Monoclinic Na2LiCa6N3Se3 from first principles

Na2LiCa6N3Se3 was modelled from LiCa2NSe (P4/mmm) by replacing 66.7% of the Li by Na in an ordered pattern.

r2SCAN: meta-GGA DFT (VASP), gave the structure
HSE06: hybrid DFT (VASP), at the r2SCAN geometry
PBEsol: plane-wave DFT (VASP), relaxed for itself

Computing times, on virtual CPUs of a shared Intel Xeon server
Method | k-points | One run
r2SCAN (VASP) | 5×5×3 | 3.8 min on 4 CPUs
PBEsol (VASP) | 5×5×3 | 3.5 min on 2 CPUs
r2SCAN+D4 (VASP) | 5×5×3 | 6.1 min on 2 CPUs
HSE06 (VASP) | 3×3×2 | 4.3 min on 16 CPUs
One run is the wall time to compute the 15-atom cell from scratch, at fixed geometry with those k-points, plus any analysis of its bands, orbitals and charges, which differs between methods.

data_Na2LiCa6N3Se3
_symmetry_space_group_name_H-M 'C2/m'
_symmetry_Int_Tables_number 12
_cell_length_a 11.048
_cell_length_b 6.747
_cell_length_c 8.033
_cell_angle_alpha 90
_cell_angle_beta 94.86
_cell_angle_gamma 90
loop_
_atom_site_label
_atom_site_fract_x
_atom_site_fract_y
_atom_site_fract_z
Na1 0.1877 0 0.1429
Li1 0 0.5 0.5
N1 0 0 0
N2 0.3492 0 0.3484
Ca1 0.4338 0.2512 0.1816
Ca2 0.25 0.25 0.5
Se1 0 0 0.5
Se2 0.6723 0 0.1635

Property | r2SCAN | HSE06 | PBEsol
Band gap (eV) | 1.08 | 1.79 | 0.65
Formation energy (eV/atom) | −1.303 | n/a | −1.152
Volume per atom (Å³) | 19.89 | n/a | 19.49
Harmonic-mean electron mass (m_e) | 0.461 | n/a | 0.434
Harmonic-mean hole mass (m_e) | 0.49 | n/a | 0.40

In r2SCAN the gap is direct in this ordered cell; the valence edge is mainly N p; the conduction edge is mainly Ca d. AK13 in the program VASP disagrees on the harmonic-mean electron mass, giving 0.609 m_e.

At 0 K, the machine-learned potential PET-OMAD-S finds it unstable, with imaginary vibration in a supercell of 60 atoms (down to 30i cm⁻¹).